Relaxed structures: CuCrBr4

Sheets with different numbers of (100) layers were taken from layered CuCrBr4, stacked as in the bulk. Indices refer to the conventional cell of the ordered crystal (P2/m). On the hexagonal axes of the simpler crystal in which Cr and Cu aren't told apart, (100) is of the type {0001}. Each sheet stands free in vacuum, and its atoms and in-plane lattice relaxed.

A sheet of CuCrBr4 (P2/m), 1 layer, spin-polarized, unstable to distortion according to a learned potential, relaxed in rVV10:
6
Lattice="3.7109 0 0 0 6.7506 0 0 0 16.003" pbc="T T F"
Br 1.855 5.848 6.458
Br 0 2.165 6.66
Cr 0 0 8.001
Cu 1.855 3.375 8.001
Br 0 4.586 9.343
Br 1.855 0.903 9.545

A sheet of CuCrBr4 (P2/m), 2 layers, spin-polarized, relaxed in rVV10:
12
Lattice="3.7158 0 0 0 6.7277 0 0 0 21.985" pbc="T T F"
Br 1.858 5.866 6.454
Br 0 2.212 6.625
Cr 0 0.056 7.966
Cu 1.858 3.286 8.112
Br 0 4.613 9.339
Br 1.858 0.965 9.511
Br 1.858 5.483 12.474
Br 0 1.834 12.646
Cu 1.858 3.162 13.872
Cr 0 6.392 14.019
Br 0 4.235 15.36
Br 1.858 0.581 15.531
